Relaxed structures: Si9C

One point defect at a time was put into Si9C: Si vacancy (site 3 of 9); Si vacancy (site 6 of 9); Si vacancy (site 8 of 9). The perfect cell has 40 atoms. Its lattice was held, and the atoms relaxed.

A neutral Si vacancy (site 3 of 9) in Si9C (R3m), 40-atom cell, relaxed in PBEsol:
{"group": "R3m", "cell": {"a": 7.396, "c": 45.762}, "sites": [["C", "3a", 0, 0, 0.4487], ["C", "9b", 0.1699, 0.3399, 0.7807], ["Si", "3a", 0, 0, 0.0136], ["Si", "3a", 0, 0, 0.1985], ["Si", "3a", 0, 0, 0.2506], ["Si", "3a", 0, 0, 0.4071], ["Si", "3a", 0, 0, 0.6003], ["Si", "3a", 0, 0, 0.6518], ["Si", "3a", 0, 0, 0.7934], ["Si", "3a", 0, 0, 0.845], ["Si", "9b", 0.0009, 0.5005, 0.1967], ["Si", "9b", 0.0029, 0.5015, 0.7934], ["Si", "9b", 0.0033, 0.5017, 0.8449], ["Si", "9b", 0.0053, 0.5027, 0.6013], ["Si", "9b", 0.0054, 0.5027, 0.0019], ["Si", "9b", 0.0057, 0.5029, 0.4059], ["Si", "9b", 0.0059, 0.5029, 0.0529], ["Si", "9b", 0.0222, 0.5111, 0.653], ["Si", "9b", 0.1667, 0.3335, 0.5815]]}

A neutral Si vacancy (site 6 of 9) in Si9C (R3m), 40-atom cell, relaxed in PBEsol:
39
Lattice="7.3961 0 0 3.698 -6.4052 0 -3.698 2.1351 -15.2538" pbc="T T T"
Si -1.86 1.129 -14.672
Si 1.845 1.129 -14.672
Si 3.69 -2.186 -14.612
Si -0.008 -0.284 -14.282
Si 1.57 -3.081 -13.917
Si 5.811 -3.081 -13.917
Si 3.69 -0.01 -13.868
Si -0.008 -0.182 -11.797
Si 1.827 -3.258 -11.581
Si 5.554 -3.258 -11.581
Si 3.69 -0.055 -11.519
Si 3.69 -4.428 -10.863
Si 7.388 -4.324 -10.66
Si 1.815 -1.123 -10.698
Si 5.565 -1.123 -10.698
Si 3.69 -4.32 -8.448
Si 7.388 -4.341 -8.313
Si 1.808 -1.087 -8.33
Si 5.573 -1.087 -8.33
Si 3.69 -2.173 -7.535
Si 5.503 -5.353 -7.44
Si 9.274 -5.353 -7.44
Si 7.388 -2.211 -7.44
Si 3.69 -2.082 -5.161
Si 5.505 -5.303 -5.073
Si 9.272 -5.303 -5.073
Si 7.388 -2.185 -5.09
Si -0.008 -0.044 -4.176
Si 3.69 0.056 -4.21
Si 1.898 -3.157 -4.138
Si 5.483 -3.157 -4.138
C -0.008 -0.399 -2.357
C 3.69 0.12 -2.315
C 1.941 -3.011 -2.23
C 5.44 -3.011 -2.23
Si 7.388 -4.324 -1.706
Si 1.686 -1.071 -1.747
Si 5.695 -1.071 -1.747
Si 3.69 -3.455 -1.371

A neutral Si vacancy (site 8 of 9) in Si9C (R3m), 40-atom cell, relaxed in PBEsol:
{"group": "R3m", "cell": {"a": 7.396, "c": 45.762}, "sites": [["C", "3a", 0, 0, 0.9502], ["C", "9b", 0.1694, 0.3388, 0.2824], ["Si", "3a", 0, 0, 0.0996], ["Si", "3a", 0, 0, 0.1511], ["Si", "3a", 0, 0, 0.2946], ["Si", "3a", 0, 0, 0.3458], ["Si", "3a", 0, 0, 0.5009], ["Si", "3a", 0, 0, 0.5529], ["Si", "3a", 0, 0, 0.7045], ["Si", "3a", 0, 0, 0.9084], ["Si", "9b", 0.0011, 0.5005, 0.5546], ["Si", "9b", 0.0018, 0.5009, 0.5031], ["Si", "9b", 0.003, 0.5015, 0.6969], ["Si", "9b", 0.0071, 0.5036, 0.2951], ["Si", "9b", 0.0137, 0.5068, 0.3469], ["Si", "9b", 0.168, 0.336, 0.2406], ["Si", "9b", 0.1683, 0.3365, 0.0816], ["Si", "9b", 0.1688, 0.3377, 0.4826], ["Si", "9b", 0.1843, 0.3686, 0.4309]]}
